Crystal record: Sr2HfZrS6 (I4/m)

Sr2HfZrS6 was modelled from Sr2HfTiO6 (I4/m; itself made from SrTiO3 by substitution) by replacing Ti by Zr, then replacing O by S.

Method
LDA: plane-wave DFT (Quantum ESPRESSO), gave the structure
HSE06: hybrid DFT (VASP), at the LDA geometry
MACE-MPA-0: machine-learned potential, relaxed for itself

Computing times, on virtual CPUs of a shared server
Method | k-points | One run
LDA (Quantum ESPRESSO) | 6×6×6 | 2.9 min on 8 CPUs
r2SCAN+rVV10 (VASP) | 6×6×6 | not given
HSE06 (VASP) | 3×3×3 | not given
MACE-MPA-0 | n/a | under 1 s on 1 CPU
One run is the wall time to compute the 10-atom cell from scratch, at fixed geometry with those k-points, plus any analysis of its bands, orbitals and charges, which differs between methods.

A machine-learned potential finds that this structure, once disturbed, distorts and gains at least 47 meV per atom. The formation energy's elemental references include the S8 molecule.

Structure
The crystal is tetragonal (I4/m). Its primitive cell in extended XYZ format, in Å:
10
Lattice="-3.34 3.34 5.0074 3.34 -3.34 5.0074 3.34 3.34 -5.0074" pbc="T T T"
S -1.132 2.197 5.007
S 1.143 2.208 0
S 2.197 1.132 5.007
S 4.472 1.143 0
S 0 0 7.502
S 0 0 2.513
Zr 0 0 0
Sr 0 3.34 2.504
Sr 3.34 0 2.504
Hf 0 0 5.007

Sr has 8 S at 2.98 to 3.34 Å; Hf has 6 S at 2.47 to 2.49 Å; Zr has 6 S at 2.49 to 2.51 Å.

Properties
Property | Method and value
Band gap (eV) | LDA gives 0.81, HSE06 gives 1.70
Formation energy (eV/atom) | LDA gives −1.945, MACE-MPA-0 gives −1.752
Volume per atom (Å³) | LDA gives 22.34, MACE-MPA-0 gives 24.04

In LDA the gap is indirect; the valence edge is mainly S p; the conduction edge is mainly Zr d and Hf d.

Stability
At 0 K, MACE-MPA-0 finds it unstable, with imaginary vibration at the zone centre (down to 70i cm⁻¹).